Relaxed structures: In3GaP4

The amount of Se in In3GaP4 was varied, by putting it in place of one P atom (site 2 of 4) in cells of 32 and 8 atoms. In each cell the atoms and the lattice relaxed.

In3GaP4 (R3m), relaxed in WC (SIESTA):
{"group": "R3m", "cell": {"a": 4.104, "c": 40.287}, "sites": [["Ga", "3a", 0, 0, 0.4999], ["In", "3a", 0, 0, 0.2476], ["In", "3a", 0, 0, 0.7522], ["In", "3a", 0, 0, 0.9999], ["P", "3a", 0, 0, 0.1839], ["P", "3a", 0, 0, 0.441], ["P", "3a", 0, 0, 0.6889], ["P", "3a", 0, 0, 0.9366]]}

Se substituting for P (site 2 of 4) in In3GaP4 (R3m), 6.25% Se, relaxed in r2SCAN (VASP):
{"group": "R3m", "cell": {"a": 8.26, "c": 40.222}, "sites": [["Ga", "3a", 0, 0, 0], ["Ga", "9b", 0.0234, 0.5117, 0.9989], ["In", "3a", 0, 0, 0.2514], ["In", "3a", 0, 0, 0.5007], ["In", "3a", 0, 0, 0.7504], ["In", "9b", 0.0003, 0.5001, 0.5001], ["In", "9b", 0.1672, 0.3344, 0.5859], ["In", "9b", 0.168, 0.3361, 0.081], ["P", "3a", 0, 0, 0.1881], ["P", "3a", 0, 0, 0.4371], ["P", "3a", 0, 0, 0.9413], ["P", "9b", 0.0015, 0.5007, 0.9406], ["P", "9b", 0.167, 0.334, 0.5223], ["P", "9b", 0.1675, 0.3349, 0.0173], ["P", "9b", 0.1678, 0.3357, 0.7697], ["Se", "3a", 0, 0, 0.6835]]}

Se substituting for P (site 2 of 4) in In3GaP4 (R3m), 6.25% Se, relaxed in PBEsol (VASP):
{"group": "R3m", "cell": {"a": 8.224, "c": 40.071}, "sites": [["Ga", "3a", 0, 0, 0.0002], ["Ga", "9b", 0.0234, 0.5117, 0.9989], ["In", "3a", 0, 0, 0.2514], ["In", "3a", 0, 0, 0.5008], ["In", "3a", 0, 0, 0.7504], ["In", "9b", 0.0004, 0.5002, 0.5], ["In", "9b", 0.1674, 0.3347, 0.5858], ["In", "9b", 0.1681, 0.3362, 0.081], ["P", "3a", 0, 0, 0.1881], ["P", "3a", 0, 0, 0.4372], ["P", "3a", 0, 0, 0.9413], ["P", "9b", 0.0012, 0.5006, 0.9405], ["P", "9b", 0.167, 0.334, 0.0174], ["P", "9b", 0.1671, 0.3341, 0.5223], ["P", "9b", 0.168, 0.3359, 0.7697], ["Se", "3a", 0, 0, 0.6834]]}

Se substituting for P (site 2 of 4) in In3GaP4 (R3m), 6.25% Se, relaxed in WC (SIESTA):
{"group": "R3m", "cell": {"a": 8.273, "c": 40.307}, "sites": [["Ga", "3a", 0, 0, 0.9997], ["Ga", "9b", 0.1781, 0.3561, 0.3344], ["In", "3a", 0, 0, 0.2496], ["In", "3a", 0, 0, 0.4992], ["In", "3a", 0, 0, 0.7487], ["In", "9b", 0.0013, 0.5007, 0.7475], ["In", "9b", 0.0029, 0.5015, 0.2523], ["In", "9b", 0.1668, 0.3337, 0.8333], ["P", "3a", 0, 0, 0.0587], ["P", "3a", 0, 0, 0.5627], ["P", "3a", 0, 0, 0.812], ["P", "9b", 0.0008, 0.5004, 0.8111], ["P", "9b", 0.0009, 0.5004, 0.3159], ["P", "9b", 0.0026, 0.5013, 0.5636], ["P", "9b", 0.1673, 0.3347, 0.3928], ["Se", "3a", 0, 0, 0.3167]]}

Se substituting for P (site 2 of 4) in In3GaP4 (R3m), 25% Se, relaxed in r2SCAN (VASP):
8
Lattice="-4.2511 0 0 2.1256 3.6816 0 -2.1256 -1.2272 -13.2693" pbc="T T T"
P 0 2.454 -10.726
In -4.251 0 -9.992
Se -4.251 0 -7.297
Ga -2.126 1.227 -6.592
P -2.126 1.227 -4.214
In 0 2.454 -3.415
P 0 2.454 -0.834
In -4.251 0 -0.055

Se substituting for P (site 2 of 4) in In3GaP4 (R3m), 25% Se, relaxed in PBEsol (VASP):
8
Lattice="-4.2295 0 0 2.1148 3.6629 0 -2.1148 -1.221 -13.2373" pbc="T T T"
P 0 2.442 -10.708
In -4.23 0 -9.974
Se -4.23 0 -7.284
Ga -2.115 1.221 -6.568
P -2.115 1.221 -4.197
In 0 2.442 -3.401
P 0 2.442 -0.833
In -4.23 0 -0.057

Se substituting for P (site 2 of 4) in In3GaP4 (R3m), 25% Se, relaxed in WC (SIESTA):
8
Lattice="-4.2556 0 0 2.1278 3.6854 0 -2.1278 -1.2285 -13.3844" pbc="T T T"
P 0 2.457 -10.843
In -4.256 0 -10.098
Se -4.256 0 -7.381
Ga -2.128 1.228 -6.621
P -2.128 1.228 -4.231
In 0 2.457 -3.425
P 0 2.457 -0.841
In -4.256 0 -0.06
